Relaxed structures: Ti6Ir7Al16

In Ti6Ir7Al16, one Ti atom in 6 was replaced by Zr or Nb. All runs used one cell of 29 atoms, in which the atoms and the lattice relaxed.

Ti6Ir7Al16 (Fm-3m), relaxed in LAK (VASP):
{"group": "Fm-3m", "cell": {"a": 12.112}, "sites": [["Al", "32f", 0.1203, 0.1203, 0.3797], ["Al", "32f", 0.159, 0.159, 0.159], ["Ir", "4b", 0, 0, 0.5], ["Ir", "24d", 0, 0.25, 0.25], ["Ti", "24e", 0, 0, 0.1779]]}

Zr substituting for Ti in Ti6Ir7Al16 (Fm-3m), 1 in 6, relaxed in PBE (Quantum ESPRESSO):
{"group": "I4mm", "cell": {"a": 8.658, "c": 12.067}, "sites": [["Al", "8d", 0, 0.2382, 0.6193], ["Al", "8d", 0, 0.2435, 0.3791], ["Al", "8d", 0, 0.3137, 0.8424], ["Al", "8d", 0, 0.3223, 0.1572], ["Ir", "2a", 0, 0, 0.4951], ["Ir", "4b", 0, 0.5, 0.4981], ["Ir", "8c", 0.2488, 0.2488, 0.749], ["Ti", "2a", 0, 0, 0.8414], ["Ti", "8c", 0.1872, 0.1872, 0.001], ["Zr", "2a", 0, 0, 0.1752]]}

Zr substituting for Ti in Ti6Ir7Al16 (Fm-3m), 1 in 6, relaxed in LAK (VASP):
{"group": "I4mm", "cell": {"a": 8.636, "c": 12.013}, "sites": [["Al", "8d", 0, 0.2383, 0.6195], ["Al", "8d", 0, 0.2434, 0.3796], ["Al", "8d", 0, 0.3163, 0.8412], ["Al", "8d", 0, 0.3248, 0.1585], ["Ir", "2a", 0, 0, 0.4959], ["Ir", "4b", 0, 0.5, 0.4981], ["Ir", "8c", 0.2489, 0.2489, 0.7491], ["Ti", "2a", 0, 0, 0.8356], ["Ti", "8c", 0.1872, 0.1872, 0.0008], ["Zr", "2a", 0, 0, 0.1775]]}

Nb substituting for Ti in Ti6Ir7Al16 (Fm-3m), 1 in 6, relaxed in PBE (Quantum ESPRESSO):
{"group": "I4mm", "cell": {"a": 8.609, "c": 12.104}, "sites": [["Al", "8d", 0, 0.2394, 0.62], ["Al", "8d", 0, 0.2413, 0.379], ["Al", "8d", 0, 0.315, 0.8424], ["Al", "8d", 0, 0.3199, 0.1581], ["Ir", "2a", 0, 0, 0.4978], ["Ir", "4b", 0, 0.5, 0.4995], ["Ir", "8c", 0.2498, 0.2498, 0.2492], ["Nb", "2a", 0, 0, 0.164], ["Ti", "2a", 0, 0, 0.8408], ["Ti", "8c", 0.1852, 0.1852, 0.0008]]}

Nb substituting for Ti in Ti6Ir7Al16 (Fm-3m), 1 in 6, relaxed in LAK (VASP):
{"group": "I4mm", "cell": {"a": 8.587, "c": 12.051}, "sites": [["Al", "8d", 0, 0.2392, 0.62], ["Al", "8d", 0, 0.2414, 0.3792], ["Al", "8d", 0, 0.3172, 0.8414], ["Al", "8d", 0, 0.322, 0.1593], ["Ir", "2a", 0, 0, 0.4977], ["Ir", "4b", 0, 0.5, 0.4997], ["Ir", "8c", 0.2498, 0.2498, 0.7494], ["Nb", "2a", 0, 0, 0.168], ["Ti", "2a", 0, 0, 0.8357], ["Ti", "8c", 0.186, 0.186, 0.0006]]}
